Relaxed structures: Sr2Hf2Pb2Bi

In Sr2Hf2Pb2Bi, a fraction x of the Bi atoms was replaced by As. Every composition used one cell of 14 atoms with 2 of these sites, and the atoms and the lattice relaxed.

Sr2Hf2Pb2Bi (Cc), relaxed in AM05 (SIESTA):
{"group": "Cc", "cell": {"a": 10.364, "b": 14.268, "c": 6.335, "beta": 117.96}, "sites": [["Bi", "4a", 0.4267, 0.0966, 0.4643], ["Hf", "4a", 0.1614, 0.4967, 0.8873], ["Hf", "4a", 0.3668, 0.3609, 0.7958], ["Pb", "4a", 0.0629, 0.3047, 0.5627], ["Pb", "4a", 0.4343, 0.4277, 0.3631], ["Sr", "4a", 0.1908, 0.2536, 0.1645], ["Sr", "4a", 0.2321, 0.087, 0.7622]]}

Sr4Hf4Pb4BiAs (P1), relaxed in AM05 (SIESTA):
14
Lattice="2.1946 -6.9008 4.4332 2.5602 7.0311 4.4405 -6.3935 -0.1644 0.1204" pbc="T T T"
Pb -3.777 -0.942 0.711
Hf -0.671 -1.837 1.212
Sr -3.928 -3.681 2.543
Sr -0.651 3.416 2.989
Hf 0.909 -0.027 3.124
Hf -2.283 0.031 3.218
Pb -0.679 -2.773 3.926
Pb -3.853 2.674 4.033
As -0.606 1.115 5.007
Pb 1.572 -5.808 5.05
Bi 2.643 -1.586 5.069
Hf -1.827 -4.852 5.677
Sr 2.016 1.176 6.75
Sr -1.072 -1.092 6.926

Sr2Hf2Pb2As (Cc), relaxed in AM05 (SIESTA):
{"group": "Cc", "cell": {"a": 9.938, "b": 13.99, "c": 6.344, "beta": 117.78}, "sites": [["As", "4a", 0.4401, 0.0945, 0.4863], ["Hf", "4a", 0.1361, 0.4947, 0.87], ["Hf", "4a", 0.3678, 0.363, 0.797], ["Pb", "4a", 0.0606, 0.2999, 0.5679], ["Pb", "4a", 0.4304, 0.4279, 0.3568], ["Sr", "4a", 0.1966, 0.2462, 0.1717], ["Sr", "4a", 0.2433, 0.0777, 0.7503]]}
